Computed properties of Sn2SSe2Te (P-3m1)

Sn2SSe2Te was modelled from Mo2SSe2Te (P-3m1; itself made from MoS2 by substitution) by replacing Mo by Sn.

Structure relaxed by PBE+D3(BJ) in the program VASP.

Computing times, on virtual CPUs of a shared server
Method | k-points | One run
PBE+D3(BJ) (VASP) | 12×12×1 | 2.6 min on 4 CPUs
One run is the wall time to compute the 12-atom cell from scratch, at fixed geometry with those k-points, plus any analysis of its bands, orbitals and charges, which differs between methods.

The cell's proportions changed by 22% as it relaxed. A machine-learned potential finds that this structure, once disturbed, distorts and gains at least 148 meV per atom. The density of states is a broadened average over interpolated bands, and can be 20% or more from the value at the Fermi level itself. The formation energy's elemental references include the S8 molecule.

The crystal is trigonal (P-3m1). Its primitive cell in fractional coordinates:
a, b, c = 3.829, 3.829, 24.346 Å; α, β, γ = 90°, 90°, 120°
S 0.6667 0.3333 0.5558
S 0.3333 0.6667 0.4442
Se 0.6667 0.3333 0.0564
Se 0.3333 0.6667 0.9436
Se 0.6667 0.3333 0.7027
Se 0.3333 0.6667 0.2973
Sn 0.6667 0.3333 0.8771
Sn 0.3333 0.6667 0.1229
Sn 0.6667 0.3333 0.3846
Sn 0.3333 0.6667 0.6154
Te 0.6667 0.3333 0.2172
Te 0.3333 0.6667 0.7828

Formation energy (eV/atom): PBE+D3(BJ) gives −0.171
Volume per atom (Å³): PBE+D3(BJ) gives 25.75
Density of states within 0.4 eV of E_F (states/eV per atom): PBE+D3(BJ) gives 0.49

It has no band gap in PBE+D3(BJ), and the states at the Fermi level are mainly Se p and Te p.